Relaxed structures: SrZnCl4

Films of SrZnCl4 with (001) faces were cut to different thicknesses. Each has the bulk's composition, and bare surfaces. The in-plane lattice was held at the bulk's, and all atoms relaxed.

SrZnCl4 (I41/a), relaxed in HSE06 (VASP):
{"group": "I4_1/a", "origin": 2, "cell": {"a": 6.538, "c": 14.51}, "sites": [["Cl", "16f", 0.1552, 0.4903, 0.2942], ["Sr", "4a", 0, 0.25, 0.125], ["Zn", "4b", 0, 0.25, 0.625]]}

SrZnCl4 (I41/a), relaxed in PBEsol (GPAW):
{"group": "I4_1/a", "origin": 2, "cell": {"a": 6.431, "c": 14.23}, "sites": [["Cl", "16f", 0.1576, 0.4919, 0.2923], ["Sr", "4a", 0, 0.25, 0.125], ["Zn", "4b", 0, 0.25, 0.625]]}

SrZnCl4 (I41/a), relaxed in r2SCAN (VASP):
{"group": "I4_1/a", "origin": 2, "cell": {"a": 6.503, "c": 14.394}, "sites": [["Cl", "16f", 0.1561, 0.4923, 0.2933], ["Sr", "4a", 0, 0.25, 0.125], ["Zn", "4b", 0, 0.25, 0.625]]}

The (001) surface of SrZnCl4 (I41/a), 3.6 Å film, relaxed in HSE06 (VASP):
6
Lattice="6.5384 0 0 0 6.5384 0 0 0 15.3538" pbc="T T F"
Cl 4.684 1.415 6.517
Cl 1.854 5.123 6.517
Zn 3.269 0 7.677
Sr 0 3.269 7.677
Cl 1.854 1.415 8.836
Cl 4.684 5.123 8.836

The (001) surface of SrZnCl4 (I41/a), 3.6 Å film, relaxed in PBEsol (GPAW):
6
Lattice="6.4311 0 0 0 6.4311 0 0 0 15.3538" pbc="T T F"
Cl 4.604 1.388 6.504
Cl 1.827 5.043 6.504
Zn 3.216 0 7.677
Sr 0 3.216 7.677
Cl 1.828 1.388 8.85
Cl 4.603 5.043 8.85

The (001) surface of SrZnCl4 (I41/a), 3.6 Å film, relaxed in r2SCAN (VASP):
6
Lattice="6.5026 0 0 0 6.5026 0 0 0 15.3538" pbc="T T F"
Cl 4.65 1.399 6.509
Cl 1.852 5.104 6.509
Zn 3.251 0 7.677
Sr 0 3.251 7.677
Cl 1.853 1.399 8.845
Cl 4.65 5.104 8.845

The (001) surface of SrZnCl4 (I41/a), 7.1 Å film, relaxed in HSE06 (VASP):
12
Lattice="6.5384 0 0 0 6.5384 0 0 0 18.9182" pbc="T T F"
Cl 4.886 1.22 6.424
Cl 1.653 5.319 6.424
Zn 3.269 0 7.456
Sr 0 3.269 7.822
Cl 2.206 1.657 8.734
Cl 4.333 4.881 8.734
Cl 5.475 1.657 10.184
Cl 1.064 4.881 10.184
Sr 3.269 3.269 11.096
Zn 0 0 11.462
Cl 1.616 1.22 12.494
Cl 4.922 5.319 12.494

The (001) surface of SrZnCl4 (I41/a), 7.1 Å film, relaxed in PBEsol (GPAW):
12
Lattice="6.4311 0 0 0 6.4311 0 0 0 18.9182" pbc="T T F"
Cl 4.808 1.191 6.446
Cl 1.623 5.24 6.446
Zn 3.216 0 7.501
Sr 0 3.216 7.825
Cl 2.166 1.622 8.78
Cl 4.265 4.809 8.78
Cl 5.382 1.622 10.138
Cl 1.049 4.809 10.138
Sr 3.216 3.216 11.093
Zn 0 0 11.418
Cl 1.592 1.191 12.472
Cl 4.839 5.24 12.472

The (001) surface of SrZnCl4 (I41/a), 7.1 Å film, relaxed in r2SCAN (VASP):
12
Lattice="6.5026 0 0 0 6.5026 0 0 0 18.9182" pbc="T T F"
Cl 4.858 1.199 6.428
Cl 1.645 5.303 6.428
Zn 3.251 0 7.471
Sr 0 3.251 7.816
Cl 2.196 1.636 8.753
Cl 4.307 4.866 8.753
Cl 5.447 1.636 10.165
Cl 1.055 4.866 10.165
Sr 3.251 3.251 11.102
Zn 0 0 11.448
Cl 1.607 1.199 12.49
Cl 4.896 5.303 12.49

The (001) surface of SrZnCl4 (I41/a), 10.7 Å film, relaxed in HSE06 (VASP):
18
Lattice="6.5384 0 0 0 6.5384 0 0 0 22.4826" pbc="T T F"
Cl 4.875 1.209 6.386
Cl 1.663 5.329 6.386
Zn 3.269 0 7.456
Sr 0 3.269 7.738
Cl 2.211 1.664 8.728
Cl 4.327 4.875 8.728
Cl 5.497 1.699 10.1
Cl 1.041 4.839 10.1
Zn 0 0 11.241
Sr 3.269 3.269 11.241
Cl 1.699 1.041 12.383
Cl 4.839 5.497 12.383
Cl 4.875 2.211 13.755
Cl 1.664 4.327 13.755
Sr 3.269 0 14.744
Zn 0 3.269 15.027
Cl 1.209 1.663 16.097
Cl 5.329 4.875 16.097

The (001) surface of SrZnCl4 (I41/a), 10.7 Å film, relaxed in PBEsol (GPAW):
18
Lattice="6.4311 0 0 0 6.4311 0 0 0 22.4826" pbc="T T F"
Cl 4.797 1.177 6.444
Cl 1.634 5.254 6.444
Zn 3.216 0 7.54
Sr 0 3.216 7.775
Cl 2.17 1.632 8.807
Cl 4.261 4.799 8.807
Cl 5.398 1.661 10.087
Cl 1.033 4.77 10.087
Zn 0 0 11.241
Sr 3.216 3.216 11.241
Cl 1.661 1.033 12.396
Cl 4.77 5.398 12.396
Cl 4.799 2.17 13.676
Cl 1.632 4.261 13.676
Sr 3.216 0 14.708
Zn 0 3.216 14.943
Cl 1.177 1.634 16.038
Cl 5.254 4.797 16.038

The (001) surface of SrZnCl4 (I41/a), 10.7 Å film, relaxed in r2SCAN (VASP):
18
Lattice="6.5026 0 0 0 6.5026 0 0 0 22.4826" pbc="T T F"
Cl 4.845 1.183 6.417
Cl 1.658 5.319 6.417
Zn 3.251 0 7.511
Sr 0 3.251 7.745
Cl 2.199 1.648 8.77
Cl 4.304 4.854 8.77
Cl 5.465 1.676 10.091
Cl 1.038 4.826 10.091
Zn 0 0 11.241
Sr 3.251 3.251 11.241
Cl 1.676 1.038 12.392
Cl 4.826 5.465 12.392
Cl 4.854 2.199 13.712
Cl 1.648 4.304 13.712
Sr 3.251 0 14.738
Zn 0 3.251 14.972
Cl 1.183 1.658 16.066
Cl 5.319 4.845 16.066

The (001) surface of SrZnCl4 (I41/a), 14.3 Å film, relaxed in HSE06 (VASP):
24
Lattice="6.5384 0 0 0 6.5384 0 0 0 26.0471" pbc="T T F"
Cl 4.875 1.209 6.368
Cl 1.664 5.33 6.368
Zn 3.269 0 7.437
Sr 0 3.269 7.72
Cl 2.212 1.664 8.707
Cl 4.326 4.875 8.707
Cl 5.507 1.692 10.073
Cl 1.032 4.847 10.073
Zn 0 0 11.242
Sr 3.269 3.269 11.184
Cl 1.704 1.026 12.384
Cl 4.834 5.512 12.384
Cl 4.834 2.243 13.663
Cl 1.704 4.296 13.663
Zn 0 3.269 14.805
Sr 3.269 0 14.863
Cl 1.032 1.577 15.974
Cl 5.507 4.961 15.974
Cl 4.326 1.605 17.34
Cl 2.212 4.933 17.34
Sr 0 0 18.327
Zn 3.269 3.269 18.61
Cl 1.664 2.06 19.679
Cl 4.875 4.478 19.679

The (001) surface of SrZnCl4 (I41/a), 14.3 Å film, relaxed in PBEsol (GPAW):
24
Lattice="6.4311 0 0 0 6.4311 0 0 0 26.0471" pbc="T T F"
Cl 4.798 1.179 6.435
Cl 1.633 5.253 6.435
Zn 3.216 0 7.526
Sr 0 3.216 7.772
Cl 2.173 1.631 8.796
Cl 4.258 4.8 8.796
Cl 5.408 1.653 10.083
Cl 1.023 4.778 10.083
Sr 3.216 3.216 11.206
Zn 0 0 11.269
Cl 1.67 1.021 12.419
Cl 4.761 5.41 12.419
Cl 4.761 2.194 13.628
Cl 1.67 4.237 13.628
Sr 3.216 0 14.841
Zn 0 3.216 14.778
Cl 1.023 1.563 15.964
Cl 5.408 4.868 15.964
Cl 4.258 1.584 17.251
Cl 2.173 4.847 17.251
Sr 0 0 18.275
Zn 3.216 3.216 18.521
Cl 1.633 2.037 19.612
Cl 4.798 4.394 19.612

The (001) surface of SrZnCl4 (I41/a), 14.3 Å film, relaxed in r2SCAN (VASP):
24
Lattice="6.5026 0 0 0 6.5026 0 0 0 26.0471" pbc="T T F"
Cl 4.846 1.185 6.389
Cl 1.656 5.317 6.389
Zn 3.251 0 7.475
Sr 0 3.251 7.729
Cl 2.203 1.647 8.744
Cl 4.3 4.856 8.744
Cl 5.476 1.668 10.072
Cl 1.027 4.834 10.072
Sr 3.251 3.251 11.19
Zn 0 0 11.256
Cl 1.686 1.025 12.4
Cl 4.817 5.478 12.4
Cl 4.817 2.226 13.647
Cl 1.686 4.276 13.647
Zn 0 3.251 14.791
Sr 3.251 0 14.857
Cl 1.027 1.583 15.975
Cl 5.476 4.92 15.975
Cl 4.3 1.604 17.303
Cl 2.203 4.898 17.303
Sr 0 0 18.318
Zn 3.251 3.251 18.572
Cl 1.656 2.066 19.658
Cl 4.846 4.437 19.658
